Relaxed structures: Cs2LiInCl6

Biaxial strain was applied to Cs2LiInCl6 in the (0001) plane. Positive strain is tensile. The atoms and the rest of the lattice relaxed, so that the only stress is the imposed one.

Cs2LiInCl6 (R-3m), -1.6% biaxial strain in the (0001) plane, relaxed in r2SCAN (VASP):
{"group": "R-3m", "cell": {"a": 7.219, "c": 36.569}, "sites": [["Cl", "18h", 0.0045, 0.5023, 0.7068], ["Cl", "18h", 0.0127, 0.5063, 0.1248], ["Cs", "6c", 0, 0, 0.1254], ["Cs", "6c", 0, 0, 0.2902], ["In", "3a", 0, 0, 0], ["In", "3b", 0, 0, 0.5], ["Li", "6c", 0, 0, 0.4129]]}

Cs2LiInCl6 (R-3m), -1.6% biaxial strain in the (0001) plane, relaxed in PBEsol (VASP):
{"group": "R-3m", "cell": {"a": 7.138, "c": 36.329}, "sites": [["Cl", "18h", 0.0029, 0.5014, 0.707], ["Cl", "18h", 0.01, 0.505, 0.1247], ["Cs", "6c", 0, 0, 0.1251], ["Cs", "6c", 0, 0, 0.2911], ["In", "3a", 0, 0, 0], ["In", "3b", 0, 0, 0.5], ["Li", "6c", 0, 0, 0.4136]]}

Cs2LiInCl6 (R-3m), -0.8% biaxial strain in the (0001) plane, relaxed in r2SCAN (VASP):
{"group": "R-3m", "cell": {"a": 7.277, "c": 36.42}, "sites": [["Cl", "18h", 0.0059, 0.503, 0.7068], ["Cl", "18h", 0.0148, 0.5074, 0.1247], ["Cs", "6c", 0, 0, 0.1257], ["Cs", "6c", 0, 0, 0.2901], ["In", "3a", 0, 0, 0], ["In", "3b", 0, 0, 0.5], ["Li", "6c", 0, 0, 0.4121]]}

Cs2LiInCl6 (R-3m), -0.8% biaxial strain in the (0001) plane, relaxed in PBEsol (VASP):
{"group": "R-3m", "cell": {"a": 7.196, "c": 36.176}, "sites": [["Cl", "18h", 0.0043, 0.5022, 0.707], ["Cl", "18h", 0.0119, 0.506, 0.1246], ["Cs", "6c", 0, 0, 0.1253], ["Cs", "6c", 0, 0, 0.2911], ["In", "3a", 0, 0, 0], ["In", "3b", 0, 0, 0.5], ["Li", "6c", 0, 0, 0.4132]]}

Cs2LiInCl6 (R-3m), +0.8% biaxial strain in the (0001) plane, relaxed in r2SCAN (VASP):
{"group": "R-3m", "cell": {"a": 7.395, "c": 36.132}, "sites": [["Cl", "18h", 0.0089, 0.5045, 0.7069], ["Cl", "18h", 0.0185, 0.5093, 0.1245], ["Cs", "6c", 0, 0, 0.1262], ["Cs", "6c", 0, 0, 0.29], ["In", "3a", 0, 0, 0], ["In", "3b", 0, 0, 0.5], ["Li", "6c", 0, 0, 0.4114]]}

Cs2LiInCl6 (R-3m), +0.8% biaxial strain in the (0001) plane, relaxed in PBEsol (VASP):
{"group": "R-3m", "cell": {"a": 7.312, "c": 35.886}, "sites": [["Cl", "18h", 0.0074, 0.5037, 0.7071], ["Cl", "18h", 0.0159, 0.508, 0.1244], ["Cs", "6c", 0, 0, 0.1258], ["Cs", "6c", 0, 0, 0.291], ["In", "3a", 0, 0, 0], ["In", "3b", 0, 0, 0.5], ["Li", "6c", 0, 0, 0.4125]]}

Cs2LiInCl6 (R-3m), +1.6% biaxial strain in the (0001) plane, relaxed in r2SCAN (VASP):
{"group": "R-3m", "cell": {"a": 7.454, "c": 36.003}, "sites": [["Cl", "18h", 0.0104, 0.5052, 0.7069], ["Cl", "18h", 0.0205, 0.5103, 0.1245], ["Cs", "6c", 0, 0, 0.1264], ["Cs", "6c", 0, 0, 0.29], ["In", "3a", 0, 0, 0], ["In", "3b", 0, 0, 0.5], ["Li", "6c", 0, 0, 0.4112]]}

Cs2LiInCl6 (R-3m), +1.6% biaxial strain in the (0001) plane, relaxed in PBEsol (VASP):
{"group": "R-3m", "cell": {"a": 7.37, "c": 35.747}, "sites": [["Cl", "18h", 0.0089, 0.5044, 0.7071], ["Cl", "18h", 0.0179, 0.509, 0.1243], ["Cs", "6c", 0, 0, 0.1259], ["Cs", "6c", 0, 0, 0.291], ["In", "3a", 0, 0, 0], ["In", "3b", 0, 0, 0.5], ["Li", "6c", 0, 0, 0.4122]]}

Cs2LiInCl6 (R-3m), +1.6% biaxial strain in the (0001) plane, other dimensions held, relaxed in r2SCAN (VASP):
{"group": "R-3m", "cell": {"a": 7.454, "c": 36.29}, "sites": [["Cl", "18h", 0.0106, 0.5053, 0.7068], ["Cl", "18h", 0.0209, 0.5105, 0.1246], ["Cs", "6c", 0, 0, 0.1261], ["Cs", "6c", 0, 0, 0.2901], ["In", "3a", 0, 0, 0], ["In", "3b", 0, 0, 0.5], ["Li", "6c", 0, 0, 0.4114]]}

Cs2LiInCl6 (R-3m), +1.6% biaxial strain in the (0001) plane, other dimensions held, relaxed in PBEsol (VASP):
{"group": "R-3m", "cell": {"a": 7.37, "c": 36.031}, "sites": [["Cl", "18h", 0.0089, 0.5045, 0.7069], ["Cl", "18h", 0.0184, 0.5092, 0.1245], ["Cs", "6c", 0, 0, 0.1257], ["Cs", "6c", 0, 0, 0.2911], ["In", "3a", 0, 0, 0], ["In", "3b", 0, 0, 0.5], ["Li", "6c", 0, 0, 0.4125]]}
